Relaxed structures: Mg3Rh3Ge

One point defect at a time was put into Mg3Rh3Ge: Mg vacancy; Ge vacancy. The perfect cell has 28 atoms. Its lattice was held, and the atoms relaxed.

Mg3Rh3Ge (R-3m), relaxed in PBEsol:
{"group": "R-3m", "cell": {"a": 8.428, "c": 5.404}, "sites": [["Ge", "3b", 0, 0, 0.5], ["Mg", "9d", 0, 0.5, 0.5], ["Rh", "9e", 0, 0.5, 0]]}

A neutral Mg vacancy in Mg3Rh3Ge (R-3m), 28-atom cell, relaxed in r2SCAN:
{"group": "C2/m", "cell": {"a": 14.647, "b": 8.457, "c": 8.71, "beta": 124.09}, "sites": [["Ge", "2a", 0, 0, 0], ["Ge", "2d", 0, 0.5, 0.5], ["Ge", "4i", 0.2482, 0.5, 0.2466], ["Mg", "2c", 0, 0, 0.5], ["Mg", "4e", 0.25, 0.25, 0], ["Mg", "4f", 0.25, 0.25, 0.5], ["Mg", "4i", 0.242, 0, 0.2482], ["Mg", "8j", 0.0025, 0.2612, 0.7555], ["Rh", "4i", 0.1212, 0, 0.8726], ["Rh", "4i", 0.1275, 0.5, 0.3772], ["Rh", "8j", 0.1228, 0.2609, 0.1222], ["Rh", "8j", 0.1247, 0.2514, 0.6258]]}

A neutral Mg vacancy in Mg3Rh3Ge (R-3m), 28-atom cell, relaxed in PBEsol:
{"group": "C2/m", "cell": {"a": 14.599, "b": 8.428, "c": 8.695, "beta": 124.03}, "sites": [["Ge", "2a", 0, 0, 0], ["Ge", "2d", 0, 0.5, 0.5], ["Ge", "4i", 0.2482, 0.5, 0.2462], ["Mg", "2c", 0, 0, 0.5], ["Mg", "4e", 0.25, 0.25, 0], ["Mg", "4f", 0.25, 0.25, 0.5], ["Mg", "4i", 0.2417, 0, 0.2482], ["Mg", "8j", 0.0029, 0.2616, 0.7558], ["Rh", "4i", 0.1212, 0, 0.8725], ["Rh", "4i", 0.1272, 0.5, 0.3767], ["Rh", "8j", 0.1224, 0.2616, 0.1219], ["Rh", "8j", 0.1248, 0.2515, 0.6257]]}

A neutral Ge vacancy in Mg3Rh3Ge (R-3m), 28-atom cell, relaxed in r2SCAN:
{"group": "R-3m", "cell": {"a": 8.457, "c": 21.64}, "sites": [["Ge", "3b", 0, 0, 0.5], ["Ge", "6c", 0, 0, 0.2473], ["Mg", "9d", 0, 0.5, 0.5], ["Mg", "9e", 0, 0.5, 0], ["Mg", "18h", 0.0176, 0.5088, 0.7475], ["Rh", "18h", 0.0067, 0.5033, 0.1258], ["Rh", "18h", 0.019, 0.5095, 0.3764]]}

A neutral Ge vacancy in Mg3Rh3Ge (R-3m), 28-atom cell, relaxed in PBEsol:
{"group": "R-3m", "cell": {"a": 8.428, "c": 21.617}, "sites": [["Ge", "3b", 0, 0, 0.5], ["Ge", "6c", 0, 0, 0.2469], ["Mg", "9d", 0, 0.5, 0.5], ["Mg", "9e", 0, 0.5, 0], ["Mg", "18h", 0.0198, 0.5099, 0.7474], ["Rh", "18h", 0.0072, 0.5036, 0.1258], ["Rh", "18h", 0.0199, 0.51, 0.3765]]}
